Computed properties of NaBiRu2O6 (P4mm)

NaBiRu2O6 was built from NaBiTi2O6 (Cmm2) by replacing Ti by Zr, then replacing Zr by Ru.

We optimised the atoms and lattice with plane-wave PBE in VASP, keeping the symmetry. For comparison we relaxed it with the machine-learned potential MACE-MPA-0.

Computing times, on virtual CPUs of a shared server
Method | k-points | One run
PBE (VASP) | 5×5×7 | 3.6 min on 2 CPUs
revTPSS (VASP) | 5×5×7 | 4.2 min on 4 CPUs
MACE-MPA-0 | n/a | under 1 s on 1 CPU
One run is the wall time to compute the 10-atom cell from scratch, at fixed geometry with those k-points, plus any analysis of its bands, orbitals and charges, which differs between methods.

A machine-learned potential finds that this structure, once disturbed, distorts and gains at least 64 meV per atom. PBE often misses the gap of magnetic compounds like this one. The density of states is a broadened average over interpolated bands, and can be 20% or more from the value at the Fermi level itself. The spins were started parallel, and another order may lie lower.

data_NaBiRu2O6
_symmetry_space_group_name_H-M 'P4mm'
_symmetry_Int_Tables_number 99
_cell_length_a 5.77
_cell_length_b 5.77
_cell_length_c 3.781
_cell_angle_alpha 90
_cell_angle_beta 90
_cell_angle_gamma 90
loop_
_atom_site_label
_atom_site_fract_x
_atom_site_fract_y
_atom_site_fract_z
O1 0 0.5 0.4691
O2 0.2711 0.2711 0.9385
Na1 0 0 0.5787
Ru1 0 0.5 0.975
Bi1 0.5 0.5 0.5989

Formation energy (eV/atom): PBE gives −1.058, MACE-MPA-0 gives −1.181
Spin moment per atom (μB): PBE gives 0.05
Volume per atom (Å³): PBE gives 12.59, MACE-MPA-0 gives 12.75
Density of states at E_F (states/eV per atom): PBE gives 0.57

It has no band gap in PBE, and the states at the Fermi level are mainly Ru d and O p. With 7×7×9 k-points in place of 5×5×7, PBE gives a spin moment per atom of 0.00 μB.

At 0 K, MACE-MPA-0 finds it unstable, with imaginary vibration at the zone centre (down to 45i cm⁻¹).